Relaxed structures: GdGa3O6

Biaxial strain was applied to GdGa3O6 in the (001) plane. Positive strain is tensile. Indices refer to the conventional cell of the ordered crystal (Cm). The atoms and the rest of the lattice relaxed, so that the only stress is the imposed one.

GdGa3O6 (Cm), spin-polarized, relaxed in PBE (VASP):
{"group": "Cm", "cell": {"a": 12.905, "b": 3.267, "c": 6.114, "beta": 101.55}, "sites": [["Ga", "2a", 0.1026, 0, 0.8075], ["Ga", "2a", 0.149, 0.5, 0.3088], ["Ga", "2a", 0.4118, 0.5, 0.2004], ["Gd", "2a", 0.3507, 0, 0.6688], ["O", "2a", 0.0281, 0.5, 0.7694], ["O", "2a", 0.1497, 0, 0.1188], ["O", "2a", 0.1645, 0, 0.5513], ["O", "2a", 0.3152, 0.5, 0.3954], ["O", "2a", 0.3397, 0.5, 0.9098], ["O", "2a", 0.4887, 0, 0.2698]]}

GdGa3O6 (Cm), +1.2% biaxial strain in the (001) plane, spin-polarized, relaxed in PBE (VASP):
{"group": "Cm", "cell": {"a": 13.057, "b": 3.307, "c": 6.078, "beta": 101.81}, "sites": [["Ga", "2a", 0.0998, 0, 0.8046], ["Ga", "2a", 0.1483, 0.5, 0.3079], ["Ga", "2a", 0.4134, 0.5, 0.2039], ["Gd", "2a", 0.35, 0, 0.6697], ["O", "2a", 0.0273, 0.5, 0.767], ["O", "2a", 0.1483, 0, 0.1183], ["O", "2a", 0.1649, 0, 0.5528], ["O", "2a", 0.3156, 0.5, 0.3953], ["O", "2a", 0.343, 0.5, 0.9103], ["O", "2a", 0.4893, 0, 0.2702]]}

GdGa3O6 (Cm), +2.4% biaxial strain in the (001) plane, spin-polarized, relaxed in PBE (VASP):
{"group": "Cm", "cell": {"a": 13.212, "b": 3.346, "c": 6.048, "beta": 102.3}, "sites": [["Ga", "2a", 0.0974, 0, 0.8013], ["Ga", "2a", 0.1473, 0.5, 0.3063], ["Ga", "2a", 0.4147, 0.5, 0.2078], ["Gd", "2a", 0.3493, 0, 0.6715], ["O", "2a", 0.0266, 0.5, 0.7643], ["O", "2a", 0.1472, 0, 0.1177], ["O", "2a", 0.1651, 0, 0.5539], ["O", "2a", 0.3168, 0.5, 0.3965], ["O", "2a", 0.3456, 0.5, 0.9112], ["O", "2a", 0.4899, 0, 0.2694]]}

GdGa3O6 (Cm), +3.6% biaxial strain in the (001) plane, spin-polarized, relaxed in PBE (VASP):
{"group": "Cm", "cell": {"a": 13.367, "b": 3.385, "c": 6.021, "beta": 102.78}, "sites": [["Ga", "2a", 0.0957, 0, 0.7993], ["Ga", "2a", 0.145, 0.5, 0.3056], ["Ga", "2a", 0.4156, 0.5, 0.21], ["Gd", "2a", 0.3491, 0, 0.6714], ["O", "2a", 0.0265, 0.5, 0.7628], ["O", "2a", 0.1458, 0, 0.1185], ["O", "2a", 0.1654, 0, 0.5558], ["O", "2a", 0.3186, 0.5, 0.3975], ["O", "2a", 0.3481, 0.5, 0.9105], ["O", "2a", 0.4902, 0, 0.2686]]}

GdGa3O6 (Cm), +3.6% biaxial strain in the (001) plane, other dimensions held, spin-polarized, relaxed in PBE (VASP):
{"group": "Cm", "cell": {"a": 13.367, "b": 3.385, "c": 6.123, "beta": 101.91}, "sites": [["Ga", "2a", 0.096, 0, 0.8025], ["Ga", "2a", 0.1442, 0.5, 0.3065], ["Ga", "2a", 0.4146, 0.5, 0.2057], ["Gd", "2a", 0.3492, 0, 0.6687], ["O", "2a", 0.027, 0.5, 0.7646], ["O", "2a", 0.1447, 0, 0.1189], ["O", "2a", 0.1654, 0, 0.5572], ["O", "2a", 0.3189, 0.5, 0.3971], ["O", "2a", 0.3508, 0.5, 0.9092], ["O", "2a", 0.4892, 0, 0.2696]]}
